Relaxed structures: VN

The amount of S in VN was varied, by putting it in place of one N atom in cells of 36, 16 and 8 atoms. In each cell the atoms and the lattice relaxed.

VN (P63/mmc), relaxed in rSCAN (GPAW):
{"group": "P6_3/mmc", "cell": {"a": 2.748, "c": 5.269}, "sites": [["N", "2c", "1/3", "2/3", 0.25], ["V", "2a", 0, 0, 0]]}

S substituting for N in VN (P63/mmc), 5.56% S, relaxed in r2SCAN (VASP):
{"group": "R3m", "cell": {"a": 8.336, "c": 15.937}, "sites": [["N", "3a", 0, 0, 0.3618], ["N", "3a", 0, 0, 0.6946], ["N", "9b", 0.1087, 0.5544, 0.8613], ["N", "9b", 0.1093, 0.2187, 0.5248], ["N", "9b", 0.1108, 0.2216, 0.8638], ["N", "18c", 0.0041, 0.3345, 0.3611], ["S", "3a", 0, 0, 0.0271], ["V", "9b", 0.2104, 0.4208, 0.608], ["V", "9b", 0.2126, 0.4252, 0.7818], ["V", "9b", 0.2179, 0.1089, 0.2784], ["V", "9b", 0.2193, 0.1096, 0.7777], ["V", "9b", 0.2209, 0.4418, 0.1103], ["V", "9b", 0.2222, 0.1111, 0.6107]]}

S substituting for N in VN (P63/mmc), 5.56% S, relaxed in PBEsol (VASP):
{"group": "R3m", "cell": {"a": 8.238, "c": 15.931}, "sites": [["N", "3a", 0, 0, 0.028], ["N", "3a", 0, 0, 0.6947], ["N", "9b", 0.1092, 0.5546, 0.195], ["N", "9b", 0.1093, 0.2185, 0.8587], ["N", "9b", 0.1104, 0.2207, 0.1963], ["N", "18c", 0.0037, 0.3343, 0.6944], ["S", "3a", 0, 0, 0.3606], ["V", "9b", 0.2125, 0.425, 0.9409], ["V", "9b", 0.2142, 0.4284, 0.1153], ["V", "9b", 0.22, 0.11, 0.6118], ["V", "9b", 0.2204, 0.1102, 0.1107], ["V", "9b", 0.2216, 0.4433, 0.4438], ["V", "9b", 0.222, 0.111, 0.9441]]}

S substituting for N in VN (P63/mmc), 12.5% S, relaxed in r2SCAN (VASP):
{"group": "P-6m2", "cell": {"a": 5.631, "c": 5.372}, "sites": [["N", "1e", "2/3", "1/3", 0], ["N", "3j", 0.1697, 0.3394, 0], ["N", "3k", 0.5006, 0.0011, 0.5], ["S", "1b", 0, 0, 0.5], ["V", "2h", "1/3", "2/3", 0.2481], ["V", "6n", 0.3567, 0.1783, 0.241]]}

S substituting for N in VN (P63/mmc), 12.5% S, relaxed in PBEsol (VASP):
{"group": "P-6m2", "cell": {"a": 5.558, "c": 5.374}, "sites": [["N", "1e", "2/3", "1/3", 0], ["N", "3j", 0.1691, 0.3381, 0], ["N", "3k", 0.5006, 0.0011, 0.5], ["S", "1b", 0, 0, 0.5], ["V", "2h", "1/3", "2/3", 0.2489], ["V", "6n", 0.3529, 0.1765, 0.2403]]}

S substituting for N in VN (P63/mmc), 25% S, relaxed in r2SCAN (VASP):
8
Lattice="2.8426 0 0 -1.4213 2.4617 0 0 0 11.0569" pbc="T T T"
N 0 1.641 1.208
V 0 0 2.473
S 1.421 0.821 4.146
V 0 0 5.82
N 0 1.641 7.085
V 0 0 8.378
N 1.421 0.821 9.675
V 0 0 10.971

S substituting for N in VN (P63/mmc), 25% S, relaxed in PBEsol (VASP):
8
Lattice="2.8052 0 0 -1.4026 2.4294 0 0 0 11.0618" pbc="T T T"
N 0 1.62 1.212
V 0 0 2.475
S 1.403 0.81 4.148
V 0 0 5.822
N 0 1.62 7.084
V 0 0 8.381
N 1.403 0.81 9.679
V 0 0 10.977

S substituting for N in VN (P63/mmc), 25% S, relaxed in WC (Quantum ESPRESSO):
8
Lattice="2.811 0 0 -1.4055 2.4344 0 0 0 11.0683" pbc="T T T"
N 0 1.623 1.212
V 0 0 2.476
S 1.406 0.811 4.151
V 0 0 5.826
N 0 1.623 7.089
V 0 0 8.386
N 1.406 0.811 9.685
V 0 0 10.983

S substituting for N in VN (P63/mmc), 25% S, relaxed in rSCAN (GPAW):
8
Lattice="2.8411 0 0 -1.4206 2.4605 0 0 0 11.0626" pbc="T T T"
N 0 1.64 1.207
V 0 0 2.474
S 1.421 0.82 4.148
V 0 0 5.823
N 0 1.64 7.09
V 0 0 8.383
N 1.421 0.82 9.68
V 0 0 10.976

S substituting for N in VN (P63/mmc), 25% S, relaxed in LDA (CP2K):
8
Lattice="2.7881 0 0 -1.3941 2.4146 0 0 0 10.9622" pbc="T T T"
N 0 1.61 1.203
V 0 0 2.454
S 1.394 0.805 4.111
V 0 0 5.767
N 0 1.61 7.018
V 0 0 8.305
N 1.394 0.805 9.592
V 0 0 10.879
